Relaxed structures: Ti3TlN

In Ti3TlN, every Ti atom was replaced by Co, Mo or Sn. Each began in the structure of Ti3TlN, and the atoms and the lattice relaxed within its symmetry.

Mo3TlN (Pm-3m), relaxed in r2SCAN (VASP):
{"group": "Pm-3m", "cell": {"a": 4.183}, "sites": [["Mo", "3c", 0, 0.5, 0.5], ["N", "1b", 0.5, 0.5, 0.5], ["Tl", "1a", 0, 0, 0]]}

Mo3TlN (Pm-3m), held on the lattice of Ti3TlN, relaxed in PBE (VASP):
{"group": "Pm-3m", "cell": {"a": 4.212}, "sites": [["Mo", "3c", 0, 0.5, 0.5], ["N", "1b", 0.5, 0.5, 0.5], ["Tl", "1a", 0, 0, 0]]}
